Relaxed structures: AgCuAl3

In AgCuAl3, one Ag atom in 6 was replaced by Li, In or Pb. All runs used one cell of 30 atoms, in which the atoms and the lattice relaxed.

AgCuAl3 (P3m1), relaxed in r2SCAN (VASP):
{"group": "P3m1", "cell": {"a": 4.219, "c": 5.207}, "sites": [["Ag", "1b", "1/3", "2/3", 0.8273], ["Al", "1a", 0, 0, 0.0385], ["Al", "1b", "1/3", "2/3", 0.3394], ["Al", "1c", "2/3", "1/3", 0.6332], ["Cu", "1c", "2/3", "1/3", 0.1616]]}

Li substituting for Ag in AgCuAl3 (P3m1), 1 in 6, relaxed in r2SCAN (VASP):
{"group": "P31m", "cell": {"a": 7.291, "c": 10.388}, "sites": [["Ag", "1a", 0, 0, 0.5824], ["Ag", "2b", "1/3", "2/3", 0.0878], ["Ag", "2b", "1/3", "2/3", 0.5879], ["Al", "1a", 0, 0, 0.3203], ["Al", "1a", 0, 0, 0.83], ["Al", "2b", "1/3", "2/3", 0.3312], ["Al", "2b", "1/3", "2/3", 0.8315], ["Al", "3c", 0, 0.3307, 0.9836], ["Al", "3c", 0, 0.3351, 0.4805], ["Al", "3c", 0, 0.6661, 0.6844], ["Al", "3c", 0, 0.6783, 0.182], ["Cu", "3c", 0, 0.668, 0.4197], ["Cu", "3c", 0, 0.67, 0.9229], ["Li", "1a", 0, 0, 0.0713]]}

Li substituting for Ag in AgCuAl3 (P3m1), 1 in 6, relaxed in PBEsol (VASP):
{"group": "P31m", "cell": {"a": 7.285, "c": 10.374}, "sites": [["Ag", "1a", 0, 0, 0.5813], ["Ag", "2b", "1/3", "2/3", 0.0865], ["Ag", "2b", "1/3", "2/3", 0.5866], ["Al", "1a", 0, 0, 0.3198], ["Al", "1a", 0, 0, 0.8295], ["Al", "2b", "1/3", "2/3", 0.3304], ["Al", "2b", "1/3", "2/3", 0.8306], ["Al", "3c", 0, 0.3309, 0.9834], ["Al", "3c", 0, 0.3349, 0.4807], ["Al", "3c", 0, 0.6665, 0.6847], ["Al", "3c", 0, 0.6771, 0.1824], ["Cu", "3c", 0, 0.6679, 0.4211], ["Cu", "3c", 0, 0.6698, 0.9241], ["Li", "1a", 0, 0, 0.0718]]}

In substituting for Ag in AgCuAl3 (P3m1), 1 in 6, relaxed in r2SCAN (VASP):
{"group": "P31m", "cell": {"a": 7.31, "c": 10.709}, "sites": [["Ag", "1a", 0, 0, 0.5931], ["Ag", "2b", "1/3", "2/3", 0.0834], ["Ag", "2b", "1/3", "2/3", 0.5858], ["Al", "1a", 0, 0, 0.3464], ["Al", "1a", 0, 0, 0.8307], ["Al", "2b", "1/3", "2/3", 0.3322], ["Al", "2b", "1/3", "2/3", 0.8271], ["Al", "3c", 0, 0.3324, 0.4825], ["Al", "3c", 0, 0.3357, 0.9683], ["Al", "3c", 0, 0.6472, 0.1909], ["Al", "3c", 0, 0.6637, 0.6822], ["Cu", "3c", 0, 0.6642, 0.4211], ["Cu", "3c", 0, 0.6661, 0.9124], ["In", "1a", 0, 0, 0.1007]]}

In substituting for Ag in AgCuAl3 (P3m1), 1 in 6, relaxed in PBEsol (VASP):
{"group": "P31m", "cell": {"a": 7.292, "c": 10.727}, "sites": [["Ag", "1a", 0, 0, 0.5934], ["Ag", "2b", "1/3", "2/3", 0.0818], ["Ag", "2b", "1/3", "2/3", 0.5843], ["Al", "1a", 0, 0, 0.3468], ["Al", "1a", 0, 0, 0.8307], ["Al", "2b", "1/3", "2/3", 0.3313], ["Al", "2b", "1/3", "2/3", 0.8258], ["Al", "3c", 0, 0.3317, 0.4832], ["Al", "3c", 0, 0.3349, 0.9688], ["Al", "3c", 0, 0.6465, 0.1909], ["Al", "3c", 0, 0.6638, 0.6824], ["Cu", "3c", 0, 0.6635, 0.4221], ["Cu", "3c", 0, 0.6654, 0.9129], ["In", "1a", 0, 0, 0.1017]]}

Pb substituting for Ag in AgCuAl3 (P3m1), 1 in 6, relaxed in r2SCAN (VASP):
30
Lattice="6.2899 3.6315 0.0167 6.3341 -3.7081 0.0083 -0.0204 -0.0118 -10.7332" pbc="T T T"
Ag 4.204 -2.349 -9.789
Ag 6.398 1.113 -9.781
Pb 9.629 -1.802 -9.191
Al 6.5 -1.327 -8.815
Al 2.142 -1.042 -8.823
Al 12.158 -0.342 -8.26
Al 6.249 0.925 -7.139
Al 10.256 1.247 -7.131
Al 8.078 -2.698 -7.043
Cu 10.406 -1.354 -6.595
Cu 6.144 -1.343 -6.069
Cu 8.24 2.29 -6.061
Al 8.383 -0.205 -5.581
Al 4.055 0.029 -5.589
Al 12.355 -0.228 -5.488
Ag 8.194 -2.631 -4.374
Ag 6.279 1.049 -4.433
Ag 10.379 1.21 -4.424
Al 10.402 -1.356 -3.669
Al 6.186 -1.31 -3.315
Al 8.29 2.309 -3.307
Al 8.248 -2.6 -1.753
Al 6.159 1.13 -1.841
Al 10.389 1.066 -1.832
Cu 10.401 -1.357 -1.241
Cu 6.166 -1.318 -0.857
Cu 8.272 2.296 -0.849
Al 8.326 -0.179 -0.434
Al 4.05 -0.034 -0.442
Al 12.498 -0.146 -0.32

Pb substituting for Ag in AgCuAl3 (P3m1), 1 in 6, relaxed in PBEsol (VASP):
30
Lattice="6.2675 3.6185 -0.03 6.316 -3.7026 -0.015 0.0395 0.0228 -10.7362" pbc="T T T"
Ag 4.233 -2.345 -9.834
Ag 6.399 1.141 -9.849
Pb 9.62 -1.791 -9.232
Al 6.541 -1.311 -8.892
Al 2.18 -0.996 -8.877
Al 12.145 -0.334 -8.317
Al 6.244 0.911 -7.2
Al 10.224 1.255 -7.215
Al 8.074 -2.684 -7.067
Cu 10.399 -1.342 -6.664
Cu 6.137 -1.336 -6.081
Cu 8.224 2.286 -6.096
Al 8.38 -0.205 -5.624
Al 4.058 0.044 -5.609
Al 12.337 -0.223 -5.531
Ag 6.276 1.056 -4.485
Ag 10.366 1.21 -4.5
Ag 8.201 -2.611 -4.404
Al 10.397 -1.343 -3.687
Al 8.291 2.313 -3.364
Al 6.194 -1.292 -3.349
Al 6.165 1.146 -1.897
Al 10.388 1.069 -1.912
Al 8.256 -2.579 -1.787
Cu 10.408 -1.336 -1.248
Cu 6.172 -1.304 -0.884
Cu 8.269 2.3 -0.899
Al 8.321 -0.154 -0.476
Al 4.073 -0.032 -0.461
Al 12.506 -0.125 -0.351
